Relaxed structures: Ga3Al4N7

In Ga3Al4N7, one Al atom in 16 (site 2 of 2) was replaced by Ge, Hg or Pb. All runs used one cell of 56 atoms, in which the atoms and the lattice relaxed.

Ga3Al4N7 (C2/m), relaxed in r2SCAN+rVV10:
{"group": "C2/m", "cell": {"a": 9.206, "b": 4.11, "c": 6.505, "beta": 98.13}, "sites": [["Al", "4i", 0.1435, 0, 0.4266], ["Al", "4i", 0.2152, 0.5, 0.1423], ["Ga", "2a", 0, 0, 0], ["Ga", "4i", 0.0708, 0.5, 0.7114], ["N", "2b", 0, 0.5, 0], ["N", "4i", 0.0718, 0, 0.707], ["N", "4i", 0.1485, 0.5, 0.4239], ["N", "4i", 0.2144, 0, 0.1411]]}

Ge substituting for Al (site 2 of 2) in Ga3Al4N7 (C2/m), 1 in 16, relaxed in r2SCAN+rVV10:
56
Lattice="0.9253 4.131 -6.4607 0.9253 -4.131 -6.4607 -9.2356 0 0.0024" pbc="T T T"
N -5.536 0 -12.009
Ge -0.911 0 -11.996
Ga -3.703 0 -11.049
N 0.933 0 -11.007
Al -6.436 0 -10.155
N -1.789 0 -10.166
Al -4.624 -2.069 -9.214
N -0.056 -2.065 -9.203
N -4.68 0 -9.199
Al 0.004 0 -9.2
Al -4.624 2.069 -9.214
N -0.056 2.065 -9.203
N -2.755 -2.069 -8.35
N -7.375 0 -8.358
N -2.755 2.069 -8.35
Ga -7.39 -2.062 -8.324
Ga -2.789 0 -8.301
Ga -7.39 2.062 -8.324
N -5.545 -2.063 -7.37
Al -0.922 -2.051 -7.394
Al -5.559 0 -7.381
N -0.911 0 -7.375
N -5.545 2.063 -7.37
Al -0.922 2.051 -7.394
Ga -3.708 -2.058 -6.461
N 0.922 -2.067 -6.462
Ga -8.305 0 -6.455
N -3.7 0 -6.461
Ga -3.708 2.058 -6.461
N 0.922 2.067 -6.462
N -1.844 -2.033 -5.551
N -6.462 0 -5.55
N -1.844 2.033 -5.551
Al -6.455 -2.064 -5.54
Al -1.835 0 -5.542
Al -6.455 2.064 -5.54
N -4.626 -2.064 -4.56
Ga 0.023 -2.057 -4.592
Ga -4.619 0 -4.597
N -0.007 0 -4.562
N -4.626 2.064 -4.56
Ga 0.023 2.057 -4.592
N -7.325 -2.063 -3.723
Al -2.771 -2.048 -3.688
Al -7.371 0 -3.705
N -2.712 0 -3.72
Al -2.771 2.048 -3.688
N -7.325 2.063 -3.723
Al -0.917 0 -2.776
N -5.605 0 -2.735
N -8.296 0 -1.896
Ga -3.709 0 -1.874
Al -6.494 0 -0.929
N -1.831 0 -0.932
Ga -9.219 0 -0.006
N -4.646 0 -0.008

Hg substituting for Al (site 2 of 2) in Ga3Al4N7 (C2/m), 1 in 16, spin-polarized, relaxed in r2SCAN:
56
Lattice="0.908 4.1487 -6.4865 0.908 -4.1487 -6.4865 -9.3191 0 -0.0341" pbc="T T T"
Ga -7.477 0 -12.993
N -5.64 0 -12.084
Hg -0.958 0 -12.073
Ga -3.796 0 -11.138
N 1.07 0 -10.954
Al -6.505 0 -10.209
N -1.899 0 -10.107
Al -4.708 -2.08 -9.28
N -0.08 -2.067 -9.26
N -4.755 0 -9.264
Al -4.708 2.08 -9.28
N -0.08 2.067 -9.26
Al -0.004 0 -9.241
Ga -7.482 -2.07 -8.388
N -2.822 -2.082 -8.39
N -7.473 0 -8.372
Ga -7.482 2.07 -8.388
N -2.822 2.082 -8.39
Ga -2.867 0 -8.326
N -5.649 -2.054 -7.435
Al -0.954 -2.043 -7.438
Al -5.654 0 -7.431
N -0.94 0 -7.427
Al -0.954 2.043 -7.438
N -5.649 2.054 -7.435
Ga -3.788 -2.076 -6.513
N 0.895 -2.083 -6.479
Ga -8.405 0 -6.507
N -3.793 0 -6.524
Ga -3.788 2.076 -6.513
N 0.895 2.083 -6.479
Al -6.537 -2.076 -5.59
N -1.893 -1.914 -5.586
N -6.542 0 -5.594
Al -1.874 0 -5.571
N -1.893 1.914 -5.586
Al -6.537 2.076 -5.59
N -4.679 -2.08 -4.609
Ga 0.024 -2.077 -4.602
Ga -4.682 0 -4.645
N 0.007 0 -4.575
N -4.679 2.08 -4.609
Ga 0.024 2.077 -4.602
N -7.385 -2.056 -3.757
Al -7.435 0 -3.751
N -7.385 2.056 -3.757
Al -2.812 -2.041 -3.713
N -2.77 0 -3.734
Al -2.812 2.041 -3.713
N -5.653 0 -2.801
Al -0.916 0 -2.814
N -8.367 0 -1.933
Ga -3.769 0 -1.899
N -1.798 0 -1.054
Al -6.584 0 -0.975
N -4.865 0 -0.12

Hg substituting for Al (site 2 of 2) in Ga3Al4N7 (C2/m), 1 in 16, spin-polarized, relaxed in PBEsol:
56
Lattice="0.9117 4.1565 -6.494 0.9117 -4.1565 -6.494 -9.3212 0 -0.0291" pbc="T T T"
Ga -7.475 0 -13.006
N -5.633 0 -12.093
Hg -0.951 0 -12.083
Ga -3.785 0 -11.141
N 1.071 0 -10.971
Al -6.497 0 -10.218
N -1.896 0 -10.115
Al -4.702 -2.084 -9.282
N -0.075 -2.071 -9.271
N -4.749 0 -9.269
Al -0.004 0 -9.251
Al -4.702 2.084 -9.282
N -0.075 2.071 -9.271
Ga -7.483 -2.073 -8.399
N -2.817 -2.086 -8.396
N -7.47 0 -8.379
Ga -7.483 2.073 -8.399
N -2.817 2.086 -8.396
Ga -2.861 0 -8.333
N -5.646 -2.06 -7.441
Al -0.954 -2.051 -7.443
Al -5.651 0 -7.433
N -0.936 0 -7.437
N -5.646 2.06 -7.441
Al -0.954 2.051 -7.443
Ga -3.782 -2.08 -6.514
N 0.9 -2.087 -6.488
Ga -8.405 0 -6.511
N -3.791 0 -6.527
Ga -3.782 2.08 -6.514
N 0.9 2.087 -6.488
Al -6.534 -2.081 -5.594
N -1.89 -1.914 -5.59
N -6.539 0 -5.596
Al -1.87 0 -5.58
N -1.89 1.914 -5.59
Al -6.534 2.081 -5.594
N -4.678 -2.083 -4.611
Ga 0.024 -2.081 -4.61
Ga -4.678 0 -4.643
N 0.011 0 -4.584
N -4.678 2.083 -4.611
Ga 0.024 2.081 -4.61
N -7.386 -2.061 -3.757
Al -7.437 0 -3.755
N -7.386 2.061 -3.757
Al -2.809 -2.048 -3.721
N -2.769 0 -3.734
Al -2.809 2.048 -3.721
N -5.652 0 -2.799
Al -0.915 0 -2.818
N -8.372 0 -1.933
Ga -3.766 0 -1.898
N -1.8 0 -1.054
Al -6.59 0 -0.973
N -4.86 0 -0.113

Hg substituting for Al (site 2 of 2) in Ga3Al4N7 (C2/m), 1 in 16, spin-polarized, relaxed in r2SCAN+rVV10:
56
Lattice="0.906 4.1412 -6.4771 0.906 -4.1412 -6.4771 -9.3065 0 -0.0352" pbc="T T T"
Ga -7.47 0 -12.974
N -5.633 0 -12.067
Hg -0.958 0 -12.053
Ga -3.79 0 -11.123
N 1.07 0 -10.937
Al -6.496 0 -10.195
N -1.898 0 -10.093
Al -4.702 -2.076 -9.266
Al -4.702 2.076 -9.266
N -0.081 -2.063 -9.247
N -4.749 0 -9.25
Al -0.005 0 -9.229
N -0.081 2.063 -9.247
Ga -7.474 -2.066 -8.378
N -2.819 -2.077 -8.378
N -7.464 0 -8.36
Ga -7.474 2.066 -8.378
N -2.819 2.077 -8.378
Ga -2.864 0 -8.314
N -5.642 -2.05 -7.426
Al -0.955 -2.041 -7.428
Al -5.648 0 -7.42
N -0.941 0 -7.416
Al -0.955 2.041 -7.428
N -5.642 2.05 -7.426
Ga -3.784 -2.074 -6.504
N 0.893 -2.08 -6.47
Ga -8.395 0 -6.499
N -3.787 0 -6.512
Ga -3.784 2.074 -6.504
N 0.893 2.08 -6.47
Al -6.528 -2.072 -5.583
N -1.891 -1.916 -5.579
N -6.534 0 -5.586
Al -1.87 0 -5.563
N -1.891 1.916 -5.579
Al -6.528 2.072 -5.583
N -4.672 -2.077 -4.603
Ga 0.025 -2.075 -4.595
Ga -4.675 0 -4.638
N 0.004 0 -4.572
N -4.672 2.077 -4.603
Ga 0.025 2.075 -4.595
N -7.376 -2.051 -3.752
N -7.376 2.051 -3.752
Al -2.809 -2.039 -3.708
Al -7.425 0 -3.747
N -2.766 0 -3.73
Al -2.809 2.039 -3.708
N -5.645 0 -2.799
Al -0.916 0 -2.81
N -8.358 0 -1.932
Ga -3.766 0 -1.894
N -1.798 0 -1.053
Al -6.577 0 -0.975
N -4.859 0 -0.124

Pb substituting for Al (site 2 of 2) in Ga3Al4N7 (C2/m), 1 in 16, relaxed in r2SCAN:
56
Lattice="0.9318 4.1737 -6.5187 0.9318 -4.1737 -6.5187 -9.3123 0 0.0008" pbc="T T T"
N -5.591 0 -12.115
Pb -0.919 0 -12.117
Ga -3.768 0 -11.143
N 1.079 0 -11.02
Al -6.471 0 -10.233
N -1.902 0 -10.097
Al -4.672 -2.095 -9.302
N -0.043 -2.068 -9.307
N -4.736 0 -9.288
Al 0.026 0 -9.26
Al -4.672 2.095 -9.302
N -0.043 2.068 -9.307
Ga -7.444 -2.08 -8.399
N -2.79 -2.114 -8.407
N -7.433 0 -8.394
Ga -2.836 0 -8.356
Ga -7.444 2.08 -8.399
N -2.79 2.114 -8.407
Al -0.911 -2.035 -7.487
Al -5.626 0 -7.452
N -0.887 0 -7.452
Al -0.911 2.035 -7.487
N -5.614 -2.071 -7.446
N -5.614 2.071 -7.446
N -3.776 0 -6.553
Ga -3.768 -2.061 -6.532
N 0.928 -2.093 -6.513
Ga -8.369 0 -6.504
Ga -3.768 2.061 -6.532
N 0.928 2.093 -6.513
Al -6.512 -2.087 -5.59
N -1.866 -1.9 -5.608
N -6.517 0 -5.596
Al -1.847 0 -5.588
N -1.866 1.9 -5.608
Al -6.512 2.087 -5.59
Ga -4.666 0 -4.651
N -4.664 -2.084 -4.609
Ga 0.053 -2.065 -4.621
N 0.03 0 -4.58
N -4.664 2.084 -4.609
Ga 0.053 2.065 -4.621
N -7.371 -2.071 -3.749
Al -2.813 -2.035 -3.695
Al -7.414 0 -3.734
N -2.76 0 -3.745
Al -2.813 2.035 -3.695
N -7.371 2.071 -3.749
N -5.645 0 -2.785
Al -0.903 0 -2.823
N -8.338 0 -1.912
Ga -3.758 0 -1.914
N -1.751 0 -1.088
Al -6.568 0 -0.955
N -4.841 0 -0.074
Ga -9.264 0 -0.026

Pb substituting for Al (site 2 of 2) in Ga3Al4N7 (C2/m), 1 in 16, relaxed in PBEsol:
56
Lattice="0.9323 4.1783 -6.5245 0.9323 -4.1783 -6.5245 -9.3213 0 0.0003" pbc="T T T"
N -5.596 0 -12.127
Pb -0.921 0 -12.129
Ga -3.771 0 -11.15
N 1.074 0 -11.033
Al -6.476 0 -10.245
N -1.899 0 -10.108
Al -4.675 -2.097 -9.306
N -0.044 -2.072 -9.317
N -4.739 0 -9.294
Al 0.024 0 -9.268
Al -4.675 2.097 -9.306
N -0.044 2.072 -9.317
Ga -7.455 -2.083 -8.411
N -2.792 -2.115 -8.414
N -7.442 0 -8.405
Ga -2.839 0 -8.362
Ga -7.455 2.083 -8.411
N -2.792 2.115 -8.414
N -5.62 -2.075 -7.453
Al -0.915 -2.04 -7.492
Al -5.633 0 -7.456
N -0.891 0 -7.457
Al -0.915 2.04 -7.492
N -5.62 2.075 -7.453
N -3.777 0 -6.555
Ga -3.772 -2.064 -6.536
N 0.928 -2.096 -6.52
Ga -8.378 0 -6.512
Ga -3.772 2.064 -6.536
N 0.928 2.096 -6.52
Al -6.517 -2.09 -5.597
N -1.868 -1.909 -5.612
N -6.523 0 -5.601
Al -1.848 0 -5.596
N -1.868 1.909 -5.612
Al -6.517 2.09 -5.597
Ga -4.669 0 -4.652
N -4.669 -2.087 -4.612
Ga 0.053 -2.068 -4.626
N 0.027 0 -4.589
N -4.669 2.087 -4.612
Ga 0.053 2.068 -4.626
N -7.379 -2.074 -3.753
N -7.379 2.074 -3.753
Al -2.814 -2.04 -3.702
Al -7.422 0 -3.742
N -2.76 0 -3.749
Al -2.814 2.04 -3.702
N -5.65 0 -2.785
Al -0.903 0 -2.827
N -8.35 0 -1.917
Ga -3.761 0 -1.917
N -1.758 0 -1.085
Al -6.578 0 -0.956
N -4.842 0 -0.07
Ga -9.273 0 -0.026

Pb substituting for Al (site 2 of 2) in Ga3Al4N7 (C2/m), 1 in 16, relaxed in r2SCAN+rVV10:
56
Lattice="0.9304 4.1669 -6.5085 0.9304 -4.1669 -6.5085 -9.2976 0 0.0009" pbc="T T T"
N -5.582 0 -12.096
Pb -0.917 0 -12.098
Ga -3.761 0 -11.125
N 1.077 0 -11.005
Al -6.46 0 -10.217
N -1.899 0 -10.081
Al -4.664 -2.091 -9.286
N -0.043 -2.064 -9.293
N -4.727 0 -9.272
Al -4.664 2.091 -9.286
N -0.043 2.064 -9.293
Al 0.025 0 -9.246
Ga -7.433 -2.077 -8.387
N -2.785 -2.11 -8.393
N -7.422 0 -8.381
Ga -7.433 2.077 -8.387
N -2.785 2.11 -8.393
Ga -2.831 0 -8.342
Al -0.91 -2.033 -7.475
Al -0.91 2.033 -7.475
N -5.605 -2.068 -7.434
Al -5.617 0 -7.439
N -0.887 0 -7.44
N -5.605 2.068 -7.434
Ga -3.762 -2.059 -6.521
N 0.927 -2.09 -6.503
Ga -8.357 0 -6.494
N -3.769 0 -6.54
Ga -3.762 2.059 -6.521
N 0.927 2.09 -6.503
Al -6.501 -2.084 -5.582
N -1.863 -1.898 -5.599
N -6.507 0 -5.587
Al -1.844 0 -5.58
N -1.863 1.898 -5.599
Al -6.501 2.084 -5.582
N -4.656 -2.082 -4.601
Ga 0.052 -2.062 -4.615
Ga -4.657 0 -4.643
N 0.03 0 -4.575
N -4.656 2.082 -4.601
Ga 0.052 2.062 -4.615
N -7.36 -2.068 -3.743
Al -2.808 -2.033 -3.69
Al -7.402 0 -3.729
N -2.756 0 -3.739
Al -2.808 2.033 -3.69
N -7.36 2.068 -3.743
N -5.635 0 -2.78
Al -0.901 0 -2.82
N -8.326 0 -1.91
Ga -3.751 0 -1.91
N -1.75 0 -1.087
Al -6.559 0 -0.954
N -4.833 0 -0.074
Ga -9.25 0 -0.025
